Relaxed structures: AgAs2

Films of AgAs2 with (001) faces were cut to different thicknesses. Each has the bulk's composition, and bare surfaces. The in-plane lattice was held at the bulk's, and all atoms relaxed.

The (001) surface of AgAs2 (Pnnm), 4.5 Å film, relaxed in PBE (GPAW):
6
Lattice="3.8506 0 0 0 7.9501 0 0 0 15.2629" pbc="T T F"
As 2.851 0.8 6.231
As 1 7.15 6.231
Ag 1.925 3.975 6.742
Ag 0 0 8.521
As 0.925 3.175 9.032
As 2.925 4.775 9.032

The (001) surface of AgAs2 (Pnnm), 6.8 Å film, relaxed in PBE (GPAW):
9
Lattice="3.8506 0 0 0 7.9501 0 0 0 17.5258" pbc="T T F"
As 2.896 0.808 6.482
Ag 1.925 3.975 6.547
As 0.954 7.142 6.482
Ag 0 0 8.763
As 0.849 3.089 8.763
As 3.002 4.861 8.763
As 2.896 0.808 11.044
Ag 1.925 3.975 10.979
As 0.954 7.142 11.044

The (001) surface of AgAs2 (Pnnm), 9.1 Å film, relaxed in PBE (GPAW):
12
Lattice="3.8506 0 0 0 7.9501 0 0 0 19.7887" pbc="T T F"
As 2.885 0.802 6.309
As 0.966 7.148 6.309
Ag 1.925 3.975 6.704
Ag 0 0 8.59
As 0.887 3.104 8.964
As 2.964 4.846 8.964
As 2.812 0.871 10.824
As 1.039 7.079 10.824
Ag 1.925 3.975 11.198
Ag 0 0 13.084
As 0.959 3.173 13.479
As 2.891 4.777 13.479

The (001) surface of AgAs2 (Pnnm), 11.3 Å film, relaxed in PBE (GPAW):
15
Lattice="3.8506 0 0 0 7.9501 0 0 0 22.0516" pbc="T T F"
As 2.887 0.8 6.444
As 0.964 7.151 6.444
Ag 1.925 3.975 6.551
Ag 0 0 8.751
As 0.876 3.104 8.792
As 2.975 4.846 8.792
As 2.845 0.857 11.026
Ag 1.925 3.975 11.026
As 1.006 7.094 11.026
Ag 0 0 13.3
As 0.876 3.104 13.26
As 2.975 4.846 13.26
Ag 1.925 3.975 15.501
As 2.887 0.8 15.608
As 0.964 7.151 15.608
